Relaxed structures: SnGeO2

In SnGeO2, every Sn atom was replaced by Cu, Zn or Pb. Each began in the structure of SnGeO2, and the atoms and the lattice relaxed within its symmetry.

PbGeO2 (Cm), unstable to distortion according to a learned potential, relaxed in rev-vdW-DF2 (VASP):
{"group": "Cm", "cell": {"a": 4.977, "b": 4.86, "c": 11.619, "beta": 92.28}, "sites": [["Ge", "2a", 0.4012, 0.5, 0.4998], ["Ge", "2a", 0.4758, 0, 0.2292], ["O", "2a", 0.0307, 0.5, 0.5358], ["O", "2a", 0.0432, 0.5, 0.0627], ["O", "2a", 0.0997, 0, 0.1936], ["O", "2a", 0.4983, 0.5, 0.6665], ["Pb", "2a", 0.4587, 0, 0.7225], ["Pb", "2a", 0.4925, 0.5, 0.0067]]}
